Relaxed structures: HgTiNSb

In HgTiNSb, every Hg atom was replaced by Zn or Cd. Each began in the structure of HgTiNSb, and the atoms and the lattice relaxed within its symmetry.

CdTiNSb (P3m1), held on the lattice of HgTiNSb, relaxed in PBE (VASP):
{"group": "P3m1", "cell": {"a": 4.356, "c": 5.954}, "sites": [["Cd", "1c", "2/3", "1/3", 0.9139], ["N", "1a", 0, 0, 0.8717], ["Sb", "1c", "2/3", "1/3", 0.394], ["Ti", "1a", 0, 0, 0.5803]]}
